Relaxed structures: LaRu2Si2

In LaRu2Si2, every Ru atom was replaced by Fe, Co or Cu. Each began in the structure of LaRu2Si2, and the atoms and the lattice relaxed within its symmetry.

LaFe2Si2 (I4/mmm), relaxed in PBE (VASP):
{"group": "I4/mmm", "cell": {"a": 4.055, "c": 9.92}, "sites": [["Fe", "4d", 0, 0.5, 0.25], ["La", "2a", 0, 0, 0], ["Si", "4e", 0, 0, 0.3555]]}

LaCo2Si2 (I4/mmm), relaxed in PBE (VASP):
{"group": "I4/mmm", "cell": {"a": 3.975, "c": 10.204}, "sites": [["Co", "4d", 0, 0.5, 0.25], ["La", "2a", 0, 0, 0], ["Si", "4e", 0, 0, 0.3624]]}

LaFe2Si2 (I4/mmm), held on the lattice of LaRu2Si2, relaxed in PBE (VASP):
{"group": "I4/mmm", "cell": {"a": 4.24, "c": 9.984}, "sites": [["Fe", "4d", 0, 0.5, 0.25], ["La", "2a", 0, 0, 0], ["Si", "4e", 0, 0, 0.3495]]}
